Relaxed structures: In4Al3As4Sb3

In In4Al3As4Sb3, one Al atom in 9 (next to 3 As and 1 Sb) was replaced by Si or Sn. All runs used one cell of 42 atoms, in which the atoms and the lattice relaxed.

In4Al3As4Sb3 (Cm), relaxed in r2SCAN (our DFT code):
{"group": "Cm", "cell": {"a": 7.497, "b": 4.323, "c": 25.018, "beta": 95.71}, "sites": [["Al", "2a", 0.0366, 0.5, 0.6098], ["Al", "2a", 0.2456, 0, 0.7368], ["Al", "2a", 0.3274, 0.5, 0.4822], ["As", "2a", 0.0696, 0.5, 0.7089], ["As", "2a", 0.2121, 0.5, 0.1366], ["As", "2a", 0.3604, 0.5, 0.5814], ["As", "2a", 0.4983, 0.5, 0.995], ["In", "2a", 0.1111, 0, 0.3325], ["In", "2a", 0.1768, 0.5, 0.0302], ["In", "2a", 0.3907, 0, 0.172], ["In", "2a", 0.4633, 0.5, 0.8895], ["Sb", "2a", 0.1484, 0, 0.4455], ["Sb", "2a", 0.2811, 0, 0.8436], ["Sb", "2a", 0.4284, 0, 0.2858]]}

In4Al3As4Sb3 (Cm), relaxed in PBEsol (our DFT code):
{"group": "Cm", "cell": {"a": 7.469, "b": 4.31, "c": 24.91, "beta": 95.73}, "sites": [["Al", "2a", 0.0366, 0.5, 0.6096], ["Al", "2a", 0.2456, 0, 0.7366], ["Al", "2a", 0.3274, 0.5, 0.4821], ["As", "2a", 0.0697, 0.5, 0.7091], ["As", "2a", 0.2122, 0.5, 0.1367], ["As", "2a", 0.3605, 0.5, 0.5816], ["As", "2a", 0.4984, 0.5, 0.9952], ["In", "2a", 0.1109, 0, 0.3324], ["In", "2a", 0.1768, 0.5, 0.0303], ["In", "2a", 0.3907, 0, 0.1721], ["In", "2a", 0.4632, 0.5, 0.8896], ["Sb", "2a", 0.1484, 0, 0.4453], ["Sb", "2a", 0.2811, 0, 0.8436], ["Sb", "2a", 0.4285, 0, 0.2858]]}

In4Al3As4Sb3 (Cm), relaxed in SG4 (VASP):
{"group": "Cm", "cell": {"a": 7.462, "b": 4.3, "c": 24.888, "beta": 95.71}, "sites": [["Al", "2a", 0.0365, 0.5, 0.6095], ["Al", "2a", 0.2454, 0, 0.7358], ["Al", "2a", 0.3277, 0.5, 0.4828], ["As", "2a", 0.0697, 0.5, 0.709], ["As", "2a", 0.2121, 0.5, 0.1367], ["As", "2a", 0.3606, 0.5, 0.5822], ["As", "2a", 0.4982, 0.5, 0.995], ["In", "2a", 0.1115, 0, 0.3329], ["In", "2a", 0.1768, 0.5, 0.0302], ["In", "2a", 0.3908, 0, 0.1721], ["In", "2a", 0.4632, 0.5, 0.8894], ["Sb", "2a", 0.1484, 0, 0.4457], ["Sb", "2a", 0.2806, 0, 0.843], ["Sb", "2a", 0.4284, 0, 0.2857]]}

In4Al3As4Sb3 (Cm), relaxed in r2SCAN+D3(BJ)-ATM (our DFT code):
{"group": "Cm", "cell": {"a": 7.468, "b": 4.303, "c": 24.924, "beta": 95.7}, "sites": [["Al", "2a", 0.0366, 0.5, 0.6098], ["Al", "2a", 0.2456, 0, 0.7367], ["Al", "2a", 0.3275, 0.5, 0.4823], ["As", "2a", 0.0696, 0.5, 0.7089], ["As", "2a", 0.2121, 0.5, 0.1367], ["As", "2a", 0.3604, 0.5, 0.5815], ["As", "2a", 0.4982, 0.5, 0.9951], ["In", "2a", 0.1114, 0, 0.3326], ["In", "2a", 0.1768, 0.5, 0.0303], ["In", "2a", 0.3907, 0, 0.1721], ["In", "2a", 0.4634, 0.5, 0.8896], ["Sb", "2a", 0.1483, 0, 0.4456], ["Sb", "2a", 0.281, 0, 0.8434], ["Sb", "2a", 0.4283, 0, 0.2858]]}

In4Al3As4Sb3 (Cm), relaxed in HSE06 (our DFT code):
{"group": "Cm", "cell": {"a": 7.489, "b": 4.327, "c": 24.925, "beta": 95.75}, "sites": [["Al", "2a", 0.1729, 0, 0.5187], ["Al", "2a", 0.2544, 0.5, 0.2626], ["Al", "2a", 0.4636, 0, 0.3905], ["As", "2a", 0.0016, 0, 0.0048], ["As", "2a", 0.1397, 0, 0.419], ["As", "2a", 0.2877, 0, 0.8628], ["As", "2a", 0.4305, 0, 0.291], ["In", "2a", 0.0367, 0, 0.1108], ["In", "2a", 0.1092, 0.5, 0.827], ["In", "2a", 0.3232, 0, 0.9694], ["In", "2a", 0.3895, 0.5, 0.6686], ["Sb", "2a", 0.071, 0.5, 0.7137], ["Sb", "2a", 0.2183, 0.5, 0.1559], ["Sb", "2a", 0.3517, 0.5, 0.5552]]}

Si substituting for Al (next to 3 As and 1 Sb) in In4Al3As4Sb3 (Cm), 1 in 9, relaxed in r2SCAN (our DFT code) (doubtful: the k-mesh, or the interpolation on it, may be too coarse):
42
Lattice="6.5073 -3.757 0.0003 -6.5081 -3.7583 -0.0002 2.1681 -1.2517 -24.7622" pbc="T T T"
As -4.329 -5.003 -24.631
As -0.013 -5.003 -24.63
As 4.337 -5.022 -24.631
In -4.334 -5.007 -22.008
In -0.006 -5.007 -22.006
In 4.338 -5.016 -22.007
Sb 2.169 -3.757 -20.901
Sb 6.507 -3.757 -20.9
Sb -2.171 -3.757 -20.808
Al 2.169 -3.758 -18.266
Al 6.508 -3.757 -18.266
Si -2.17 -3.757 -18.198
As 2.156 -6.255 -17.575
As 0.012 -2.497 -17.576
As 4.337 -2.52 -17.576
Al -2.171 -6.255 -15.096
Al 2.174 -6.266 -15.095
Al -0.007 -2.508 -15.096
As 0 -5.011 -14.414
As 4.337 -5.006 -14.414
As 2.166 -1.253 -14.414
Al 0 -5.01 -11.941
Al 4.338 -5.008 -11.941
Al 2.167 -1.253 -11.941
Sb -2.171 -3.757 -11.043
Sb 2.168 -3.757 -11.039
Sb 6.507 -3.757 -11.039
In 0.001 -7.514 -8.22
In -2.172 -3.756 -8.222
In 2.168 -3.759 -8.22
Sb 2.168 -6.262 -7.084
Sb -0.001 -2.505 -7.093
Sb 4.337 -2.504 -7.093
In 2.169 -6.263 -4.259
In 0 -2.505 -4.271
In 4.339 -2.505 -4.271
As -0.004 -5.008 -3.386
As 4.342 -5.008 -3.386
As 2.169 -1.256 -3.386
In -0.008 -5.006 -0.745
In 4.345 -5.006 -0.745
In 2.169 -1.26 -0.745

Si substituting for Al (next to 3 As and 1 Sb) in In4Al3As4Sb3 (Cm), 1 in 9, relaxed in PBEsol (our DFT code) (doubtful: the k-mesh, or the interpolation on it, may be too coarse):
42
Lattice="6.4843 -3.7437 0.0005 -6.4858 -3.7463 -0.0002 2.16 -1.2471 -24.6533" pbc="T T T"
As -4.314 -4.986 -24.53
As -0.016 -4.985 -24.528
As 4.32 -5.006 -24.529
In -4.321 -4.992 -21.917
In -0.005 -4.991 -21.915
In 4.322 -4.996 -21.917
Sb 2.161 -3.744 -20.809
Sb 6.484 -3.744 -20.809
Sb -2.164 -3.744 -20.724
Al 2.163 -3.746 -18.182
Al 6.486 -3.745 -18.182
Si -2.163 -3.745 -18.13
As -2.165 -6.227 -17.5
As 2.174 -6.249 -17.498
As -0.014 -2.503 -17.5
Al -2.165 -6.227 -15.013
Al 2.172 -6.248 -15.011
Al -0.015 -2.503 -15.013
As 0.003 -4.996 -14.358
As 4.321 -4.983 -14.358
As 2.153 -1.251 -14.359
Al 0.002 -4.995 -11.887
Al 4.322 -4.988 -11.886
Al 2.157 -1.25 -11.887
Sb -2.164 -3.745 -10.995
Sb 2.16 -3.744 -10.983
Sb 6.484 -3.743 -10.983
In 0 -7.488 -8.18
In -2.166 -3.743 -8.189
In 2.16 -3.747 -8.18
Sb -2.164 -6.239 -7.061
Sb -0.003 -2.497 -7.061
Sb 2.161 -6.241 -7.05
In -2.162 -6.242 -4.253
In -0.001 -2.497 -4.253
In 2.161 -6.242 -4.238
As -0.005 -4.991 -3.372
As 4.326 -4.99 -3.373
As 2.161 -1.253 -3.373
In -0.01 -4.988 -0.739
In 4.33 -4.988 -0.74
In 2.161 -1.257 -0.74

Si substituting for Al (next to 3 As and 1 Sb) in In4Al3As4Sb3 (Cm), 1 in 9, relaxed in SG4 (VASP) (doubtful: the k-mesh, or the interpolation on it, may be too coarse):
42
Lattice="6.4741 -3.7378 0.0004 -6.4753 -3.7399 -0.0002 2.1569 -1.2453 -24.619" pbc="T T T"
As -4.305 -4.977 -24.488
As -0.017 -4.976 -24.486
As 4.314 -4.999 -24.487
In -4.311 -4.983 -21.877
In -0.009 -4.98 -21.874
In 4.316 -4.992 -21.877
Sb 2.158 -3.739 -20.768
Sb 6.474 -3.738 -20.768
Sb -2.161 -3.738 -20.669
Si -2.16 -3.739 -18.078
Al 2.159 -3.74 -18.141
Al 6.476 -3.739 -18.141
As -2.161 -6.216 -17.476
As 2.171 -6.239 -17.474
As -0.015 -2.499 -17.476
Al -2.161 -6.217 -14.995
Al 2.169 -6.238 -14.993
Al -0.014 -2.499 -14.995
As 0.004 -4.988 -14.353
As 4.315 -4.975 -14.353
As 2.15 -1.25 -14.353
Al 0.002 -4.987 -11.887
Al 4.316 -4.98 -11.887
Al 2.154 -1.248 -11.887
Sb -2.16 -3.739 -10.992
Sb 2.157 -3.739 -10.979
Sb 6.474 -3.737 -10.979
In 0.001 -7.476 -8.179
In -2.162 -3.737 -8.188
In 2.157 -3.742 -8.179
Sb -2.16 -6.229 -7.053
Sb -0.003 -2.493 -7.053
Sb 2.158 -6.232 -7.04
In -2.158 -6.231 -4.248
In 2.158 -6.232 -4.231
In 0 -2.494 -4.248
As -0.005 -4.983 -3.365
As 4.32 -4.982 -3.367
As 2.158 -1.252 -3.367
In -0.011 -4.979 -0.735
In 4.324 -4.979 -0.736
In 2.158 -1.256 -0.736

Si substituting for Al (next to 3 As and 1 Sb) in In4Al3As4Sb3 (Cm), 1 in 9, relaxed in HSE06 (our DFT code):
42
Lattice="6.4994 -3.7524 -0.0006 -6.5032 -3.7589 0.0003 2.1681 -1.2518 -24.7465" pbc="T T T"
As -4.325 -5.004 -24.613
As -0.012 -5.002 -24.613
As 4.333 -5.018 -24.614
In -4.331 -5.007 -21.987
In -0.008 -5.004 -21.987
In 4.332 -5.012 -21.988
Sb 2.165 -3.755 -20.889
Sb 6.499 -3.752 -20.889
Sb -2.17 -3.756 -20.795
Al 2.17 -3.758 -18.256
Al 6.505 -3.755 -18.256
Si -2.166 -3.759 -18.187
As 2.16 -6.256 -17.566
As 0.007 -2.495 -17.566
As 4.329 -2.514 -17.567
Al -2.17 -6.255 -15.085
Al 2.173 -6.264 -15.084
Al -0.006 -2.507 -15.085
As 0.001 -5.009 -14.406
As 4.333 -5.003 -14.403
As 2.165 -1.253 -14.402
Al 0 -5.009 -11.931
Al 4.334 -5.005 -11.928
Al 2.167 -1.253 -11.928
Sb -0.002 -7.511 -11.028
Sb -2.168 -3.757 -11.032
Sb 2.166 -3.756 -11.028
In -0.001 -7.511 -8.212
In -2.169 -3.757 -8.214
In 2.166 -3.757 -8.212
Sb 2.165 -6.259 -7.087
Sb -0.001 -2.504 -7.093
Sb 4.333 -2.501 -7.094
In 2.164 -6.259 -4.265
In -0.001 -2.504 -4.274
In 4.333 -2.502 -4.275
As -0.006 -5.006 -3.389
As 4.334 -5.004 -3.389
As 2.166 -1.254 -3.389
In -0.008 -5.004 -0.746
In 4.338 -5.002 -0.746
In 2.167 -1.258 -0.746

Sn substituting for Al (next to 3 As and 1 Sb) in In4Al3As4Sb3 (Cm), 1 in 9, relaxed in r2SCAN (our DFT code) (doubtful: the k-mesh, or the interpolation on it, may be too coarse):
42
Lattice="6.5382 -3.7748 0.0003 -6.5384 -3.7752 -0.0002 2.1785 -1.2577 -24.8388" pbc="T T T"
As 4.358 -5.03 -24.751
As 2.176 -1.259 -24.751
As 0.001 -5.034 -24.749
In 0.034 -5.053 -22.124
In 4.358 -4.993 -22.125
In 2.144 -1.278 -22.125
Sb -2.181 -3.774 -21.083
Sb 2.179 -3.775 -20.965
Sb 6.538 -3.775 -20.965
Al 2.18 -3.775 -18.31
Al 6.539 -3.775 -18.31
Sn -2.18 -3.775 -18.245
As 2.009 -6.193 -17.564
As 4.359 -2.713 -17.564
As 0.17 -2.418 -17.564
Al 2.154 -6.277 -15.092
Al 0.023 -2.502 -15.092
Al 4.358 -2.544 -15.092
As 4.358 -5.052 -14.418
As -4.343 -5.023 -14.419
As -0.019 -5.023 -14.418
Al -4.351 -5.028 -11.946
Al -0.01 -5.028 -11.945
Al 4.358 -5.043 -11.945
Sb 2.179 -3.774 -11.065
Sb 6.537 -3.775 -11.065
Sb -2.18 -3.775 -11.035
In -2.18 -3.775 -8.216
In 2.179 -3.774 -8.24
In 6.537 -3.775 -8.24
Sb 2.173 -6.288 -7.118
Sb 0.004 -2.514 -7.115
Sb 4.358 -2.522 -7.115
In 2.177 -6.291 -4.293
In 0.002 -2.516 -4.289
In 4.359 -2.519 -4.289
As -4.357 -5.031 -3.421
As 0 -5.033 -3.42
As 4.358 -5.036 -3.421
In -4.359 -5.032 -0.778
In 0 -5.034 -0.777
In 4.357 -5.034 -0.777

Sn substituting for Al (next to 3 As and 1 Sb) in In4Al3As4Sb3 (Cm), 1 in 9, relaxed in PBEsol (our DFT code) (doubtful: the k-mesh, or the interpolation on it, may be too coarse):
42
Lattice="6.5149 -3.7614 0.0004 -6.5153 -3.7622 -0.0002 2.1704 -1.2531 -24.7268" pbc="T T T"
As 0 -5.016 -24.642
As 4.341 -5.012 -24.644
As 2.168 -1.254 -24.645
In 0.033 -5.035 -22.025
In 4.343 -4.975 -22.028
In 2.137 -1.274 -22.028
Sb -2.174 -3.761 -20.99
Sb 2.172 -3.761 -20.873
Sb 6.515 -3.762 -20.872
Sn -2.172 -3.762 -18.162
Al 2.172 -3.762 -18.226
Al 6.516 -3.762 -18.226
As 2.012 -6.177 -17.486
As 4.343 -2.693 -17.487
As 0.16 -2.415 -17.487
Al 2.149 -6.257 -15.014
Al 0.019 -2.495 -15.015
Al 4.342 -2.53 -15.014
As -4.329 -5.006 -14.359
As -0.018 -5.005 -14.358
As 4.342 -5.033 -14.359
Al -4.335 -5.01 -11.889
Al -0.01 -5.01 -11.888
Al 4.342 -5.026 -11.888
Sb -2.172 -3.762 -10.979
Sb 2.171 -3.761 -11.011
Sb 6.514 -3.761 -11.011
In -2.172 -3.762 -8.175
In 2.171 -3.76 -8.203
In 6.514 -3.762 -8.203
Sb 2.164 -6.265 -7.085
Sb 0.005 -2.504 -7.082
Sb 4.343 -2.514 -7.082
In 2.169 -6.268 -4.275
In 0.002 -2.507 -4.271
In 4.343 -2.51 -4.271
As -4.342 -5.014 -3.409
As -0.001 -5.015 -3.408
As 4.342 -5.018 -3.409
In -4.344 -5.014 -0.775
In -0.001 -5.015 -0.774
In 4.342 -5.016 -0.774

Sn substituting for Al (next to 3 As and 1 Sb) in In4Al3As4Sb3 (Cm), 1 in 9, relaxed in SG4 (VASP) (doubtful: the k-mesh, or the interpolation on it, may be too coarse):
42
Lattice="6.5064 -3.7565 0.0006 -6.5066 -3.7568 -0.0003 2.1671 -1.2512 -24.6883" pbc="T T T"
As -0.002 -5.008 -24.597
As 4.335 -5.007 -24.601
As 2.166 -1.251 -24.601
In 0.031 -5.027 -21.982
In 4.339 -4.973 -21.986
In 2.138 -1.271 -21.986
Sb -2.17 -3.756 -20.931
Sb 2.17 -3.757 -20.83
Sb 6.507 -3.758 -20.83
Al 2.169 -3.757 -18.187
Al 6.507 -3.757 -18.187
Sn -2.169 -3.756 -18.103
As 2.006 -6.167 -17.457
As 4.337 -2.691 -17.457
As 0.162 -2.411 -17.458
Al 2.145 -6.248 -14.988
Al 0.018 -2.491 -14.989
Al 4.335 -2.527 -14.989
As -4.323 -4.998 -14.352
As -0.02 -4.997 -14.35
As 4.335 -5.027 -14.351
Al -4.329 -5.002 -11.886
Al -0.012 -5.002 -11.886
Al 4.336 -5.02 -11.886
Sb -2.17 -3.756 -10.97
Sb 2.168 -3.755 -11.008
Sb 6.505 -3.756 -11.008
In -2.17 -3.756 -8.169
In 2.168 -3.755 -8.203
In 6.505 -3.756 -8.202
Sb 2.16 -6.256 -7.076
Sb 0.006 -2.5 -7.073
Sb 4.337 -2.512 -7.073
In 2.165 -6.259 -4.268
In 0.003 -2.503 -4.265
In 4.338 -2.507 -4.264
As -4.336 -5.007 -3.403
As -0.002 -5.008 -3.401
As 4.337 -5.012 -3.402
In -4.337 -5.008 -0.77
In -0.002 -5.008 -0.769
In 4.337 -5.01 -0.77

Sn substituting for Al (next to 3 As and 1 Sb) in In4Al3As4Sb3 (Cm), 1 in 9, relaxed in r2SCAN+D3(BJ)-ATM (our DFT code) (doubtful: the k-mesh, or the interpolation on it, may be too coarse):
42
Lattice="6.5111 -3.7592 0.0003 -6.5112 -3.7594 -0.0002 2.1694 -1.2525 -24.7378" pbc="T T T"
As 4.339 -5.009 -24.651
As 2.167 -1.254 -24.651
As 0.001 -5.013 -24.649
In 0.033 -5.031 -22.033
In 4.34 -4.973 -22.035
In 2.136 -1.272 -22.035
Sb -2.172 -3.759 -20.989
Sb 2.17 -3.759 -20.877
Sb 6.511 -3.759 -20.877
Sn -2.171 -3.759 -18.162
Al 2.171 -3.759 -18.234
Al 6.511 -3.759 -18.234
As 2.001 -6.168 -17.492
As 4.341 -2.701 -17.492
As 0.169 -2.408 -17.492
Al 2.146 -6.251 -15.028
Al 0.022 -2.492 -15.029
Al 4.34 -2.532 -15.028
As -4.325 -5.002 -14.365
As -0.019 -5.002 -14.364
As 4.34 -5.032 -14.364
Al -4.332 -5.007 -11.9
Al -0.01 -5.007 -11.899
Al 4.34 -5.023 -11.899
Sb -2.171 -3.759 -10.991
Sb 2.17 -3.759 -11.023
Sb 6.51 -3.759 -11.022
In -2.171 -3.759 -8.185
In 2.17 -3.758 -8.211
In 6.51 -3.759 -8.211
Sb 2.164 -6.262 -7.088
Sb 0.005 -2.503 -7.085
Sb 4.34 -2.512 -7.085
In 2.168 -6.264 -4.276
In 0.002 -2.505 -4.272
In 4.341 -2.509 -4.272
As -4.339 -5.01 -3.407
As -0.001 -5.012 -3.407
As 4.34 -5.015 -3.407
In -4.341 -5.011 -0.774
In 0 -5.012 -0.774
In 4.34 -5.013 -0.774
